Relaxed structures: In3Al5N8

In In3Al5N8, every N atom was replaced by P, As or Sb. Each began in the structure of In3Al5N8, and the atoms and the lattice relaxed within its symmetry.

In3Al5P8 (P3m1), relaxed in PBEsol (VASP):
{"group": "P3m1", "cell": {"a": 3.965, "c": 26.103}, "sites": [["Al", "1b", "1/3", "2/3", 0.0069], ["Al", "1b", "1/3", "2/3", 0.2465], ["Al", "1b", "1/3", "2/3", 0.7532], ["Al", "1c", "2/3", "1/3", 0.1267], ["Al", "1c", "2/3", "1/3", 0.366], ["In", "1b", "1/3", "2/3", 0.4937], ["In", "1c", "2/3", "1/3", 0.6277], ["In", "1c", "2/3", "1/3", 0.8811], ["P", "1b", "1/3", "2/3", 0.0981], ["P", "1b", "1/3", "2/3", 0.3376], ["P", "1b", "1/3", "2/3", 0.5905], ["P", "1b", "1/3", "2/3", 0.8438], ["P", "1c", "2/3", "1/3", 0.2178], ["P", "1c", "2/3", "1/3", 0.4565], ["P", "1c", "2/3", "1/3", 0.7252], ["P", "1c", "2/3", "1/3", 0.9786]]}

In3Al5As8 (P3m1), relaxed in r2SCAN (VASP):
{"group": "P3m1", "cell": {"a": 4.114, "c": 27.153}, "sites": [["Al", "1b", "1/3", "2/3", 0.0068], ["Al", "1b", "1/3", "2/3", 0.2467], ["Al", "1b", "1/3", "2/3", 0.7532], ["Al", "1c", "2/3", "1/3", 0.1268], ["Al", "1c", "2/3", "1/3", 0.3664], ["As", "1b", "1/3", "2/3", 0.0978], ["As", "1b", "1/3", "2/3", 0.3377], ["As", "1b", "1/3", "2/3", 0.5906], ["As", "1b", "1/3", "2/3", 0.8436], ["As", "1c", "2/3", "1/3", 0.2177], ["As", "1c", "2/3", "1/3", 0.4567], ["As", "1c", "2/3", "1/3", 0.7251], ["As", "1c", "2/3", "1/3", 0.9784], ["In", "1b", "1/3", "2/3", 0.4939], ["In", "1c", "2/3", "1/3", 0.6276], ["In", "1c", "2/3", "1/3", 0.881]]}

In3Al5As8 (P3m1), relaxed in PBEsol (VASP):
{"group": "P3m1", "cell": {"a": 4.113, "c": 27.095}, "sites": [["Al", "1b", "1/3", "2/3", 0.0065], ["Al", "1b", "1/3", "2/3", 0.2467], ["Al", "1b", "1/3", "2/3", 0.7531], ["Al", "1c", "2/3", "1/3", 0.1266], ["Al", "1c", "2/3", "1/3", 0.3665], ["As", "1b", "1/3", "2/3", 0.0978], ["As", "1b", "1/3", "2/3", 0.3379], ["As", "1b", "1/3", "2/3", 0.5907], ["As", "1b", "1/3", "2/3", 0.8438], ["As", "1c", "2/3", "1/3", 0.2178], ["As", "1c", "2/3", "1/3", 0.4571], ["As", "1c", "2/3", "1/3", 0.725], ["As", "1c", "2/3", "1/3", 0.9781], ["In", "1b", "1/3", "2/3", 0.4941], ["In", "1c", "2/3", "1/3", 0.6276], ["In", "1c", "2/3", "1/3", 0.8809]]}

In3Al5Sb8 (P3m1), relaxed in PBEsol (VASP):
{"group": "P3m1", "cell": {"a": 4.441, "c": 29.245}, "sites": [["Al", "1b", "1/3", "2/3", 0.005], ["Al", "1b", "1/3", "2/3", 0.2473], ["Al", "1b", "1/3", "2/3", 0.7524], ["Al", "1c", "2/3", "1/3", 0.1262], ["Al", "1c", "2/3", "1/3", 0.3683], ["In", "1b", "1/3", "2/3", 0.4955], ["In", "1c", "2/3", "1/3", 0.6272], ["In", "1c", "2/3", "1/3", 0.8797], ["Sb", "1b", "1/3", "2/3", 0.0968], ["Sb", "1b", "1/3", "2/3", 0.3391], ["Sb", "1b", "1/3", "2/3", 0.5915], ["Sb", "1b", "1/3", "2/3", 0.8437], ["Sb", "1c", "2/3", "1/3", 0.218], ["Sb", "1c", "2/3", "1/3", 0.4596], ["Sb", "1c", "2/3", "1/3", 0.7237], ["Sb", "1c", "2/3", "1/3", 0.9761]]}
